Computed properties of Zr2TiSn (P4/mmm)

The starting structure is a calculated one from the Alexandria database (agm001229358).

The geometry is from r2SCAN (our DFT code, 500 eV cutoff) under symmetry constraints. Values from PBEsol (our DFT code) follow a separate relaxation.

Computing times, on virtual CPUs of a shared AMD EPYC server
Method | k-points | One run
r2SCAN (our DFT code) | 9×9×8 | 33 s on 1 CPU
r2SCAN (VASP) | 9×9×8 | not given
PBEsol (our DFT code) | 9×9×8 | 18 s on 1 CPU
r2SCAN+D3(BJ)-ATM (our DFT code) | 9×9×8 | 16 s on 1 CPU
SCAN+rVV10 (VASP) | 9×9×8 | not given
HSE06 (our DFT code) | 7×7×7 | 41 s on 2 CPUs
HSE12s (our DFT code) | 7×7×7 | 43 s on 2 CPUs
PBEsol+DMFT (w2dynamics) | 12×12×12 | not given
One run is the wall time to compute the 4-atom cell from scratch, at fixed geometry with those k-points, plus any analysis of its bands, orbitals and charges, which differs between methods. DMFT's k-points and times are for primitive cells, which can have fewer atoms, and one run covers its bands and all the iterations of its loop.

The plasma energy is the unscreened one, from the bands' slopes on the Fermi surface, which was sampled on a fine grid of its own, and not on the k-mesh. It is not the plasmon's energy, which is shifted by transitions between bands. Among metals that have been measured, Drude fits to optical data mostly come within 10% of such values for simple and noble metals. They are up to about 40% lower for transition metals and their compounds, and lower still for strongly correlated ones. The mean over directions is a root mean square. The product ρλ of resistivity and mean free path follows from the Fermi surface alone, which was sampled on a fine grid of its own, and not on the k-mesh. It assumes one mean free path λ for all electrons, and gives neither ρ nor λ by itself. The smaller it is, the less resistivity a thin film's or wire's surfaces add. As a guide to real films it is rough: among metals that have been measured, fits to resistivity against thickness match it for some, and are larger for most, at times tenfold. The mean over directions is a harmonic one.

Property | Method and value
Formation energy (eV/atom) | r2SCAN gives −0.350, PBEsol gives −0.376
Volume per atom (Å³) | r2SCAN gives 20.84, PBEsol gives 20.06
Drude plasma energy (mean over directions), in eV | r2SCAN gives 3.53, PBEsol gives 3.61
Resistivity times mean free path, ρλ (mean over directions), in 10⁻¹⁶ Ω m² | r2SCAN gives 13.7, PBEsol gives 12.0

It has no band gap in r2SCAN, and the states at the Fermi level are mainly Zr d and Ti d. It has none in HSE06 or HSE12s either. Dynamical mean-field theory (PBEsol+DMFT in w2dynamics; U = 3.7 eV and J = 0.57 eV on Ti d) describes the paramagnet at 600 K. Such results depend on U and J. The paramagnet is a Fermi liquid. It has a mass enhancement of 1.1 and no large unscreened d moment.

At 0 K, PBEsol finds an imaginary vibration in a supercell of 864 atoms, which may only come from too few k-points.

The crystal is tetragonal (P4/mmm). Its primitive cell in JSON:
{"lattice_angstrom": [[4.3242, 0.0, 0.0], [0.0, 4.3242, 0.0], [0.0, 0.0, 4.458]], "species": ["Ti", "Zr", "Zr", "Sn"], "fractional": [[0.0, 0.0, 0.0], [0.0, 0.5, 0.5], [0.5, 0.0, 0.5], [0.5, 0.5, 0.0]]}